Relaxed structures: TiTaS2

Films of TiTaS2 with (100) faces were cut to different thicknesses. Each has the bulk's composition, and bare surfaces. Indices refer to the conventional cell of the ordered crystal (Imm2). On the hexagonal axes of the simpler crystal in which Ti and Ta aren't told apart, (100) is of the type {11-20}. The in-plane lattice was held at the bulk's, and all atoms relaxed.

The (100) surface of TiTaS2 (Imm2), 4.9 Å film, relaxed in PBE (VASP):
12
Lattice="6.5328 0 0 0 5.6815 0 0 0 16.2752" pbc="T T F"
S 1.646 2.889 6.282
S 4.886 2.889 6.282
Ti 3.266 1.109 6.804
Ta 0 1.11 6.894
Ta 3.266 3.514 8.138
Ti 0 3.561 8.138
S 1.709 5.511 8.138
S 4.824 5.511 8.138
Ta 0 1.11 9.382
Ti 3.266 1.109 9.471
S 1.646 2.889 9.993
S 4.886 2.889 9.993

The (100) surface of TiTaS2 (Imm2), 6.6 Å film, relaxed in PBE (VASP):
16
Lattice="6.5328 0 0 0 5.6815 0 0 0 17.9128" pbc="T T F"
S 1.671 2.872 6.342
S 4.861 2.872 6.342
Ti 3.266 1.061 6.779
Ta 0 1.135 6.883
Ti 0 3.702 8.103
S 1.669 5.591 8.119
S 4.864 5.591 8.119
Ta 3.266 3.69 8.19
Ta 0 0.849 9.723
Ti 3.266 0.861 9.81
S 1.597 2.75 9.794
S 4.936 2.75 9.794
Ta 3.266 3.975 11.03
Ti 0 3.902 11.134
S 1.595 0.031 11.571
S 4.938 0.031 11.571

The (100) surface of TiTaS2 (Imm2), 8.2 Å film, relaxed in PBE (VASP):
20
Lattice="6.5328 0 0 0 5.6815 0 0 0 19.5504" pbc="T T F"
S 1.663 2.934 6.282
S 4.869 2.934 6.282
Ti 3.266 1.145 6.8
Ta 0 1.215 6.911
Ti 0 3.656 8.119
Ta 3.266 3.655 8.143
S 1.67 5.583 8.109
S 4.863 5.583 8.109
Ta 0 0.814 9.775
Ti 3.266 0.856 9.775
S 1.636 2.761 9.775
S 4.897 2.761 9.775
Ti 0 3.656 11.431
Ta 3.266 3.655 11.408
S 1.67 5.583 11.441
S 4.863 5.583 11.441
Ta 0 1.215 12.639
Ti 3.266 1.145 12.751
S 1.663 2.934 13.269
S 4.869 2.934 13.269

The (100) surface of TiTaS2 (Imm2), 9.8 Å film, relaxed in PBE (VASP):
24
Lattice="6.5328 0 0 0 5.6815 0 0 0 21.188" pbc="T T F"
S 1.659 2.957 6.306
S 4.874 2.957 6.306
Ti 3.266 1.137 6.742
Ta 0 1.194 6.848
Ti 0 3.696 8.093
Ta 3.266 3.684 8.12
S 1.663 5.606 8.09
S 4.869 5.606 8.09
Ta 0 0.84 9.742
Ti 3.266 0.869 9.771
S 1.633 2.771 9.78
S 4.9 2.771 9.78
Ti 0 3.71 11.417
Ta 3.266 3.681 11.446
S 1.633 5.612 11.408
S 4.899 5.612 11.408
Ta 0 0.843 13.068
Ti 3.266 0.855 13.095
S 1.603 2.766 13.098
S 4.93 2.766 13.098
Ta 3.266 4.035 14.34
Ti 0 3.978 14.446
S 1.607 0.116 14.882
S 4.925 0.116 14.882
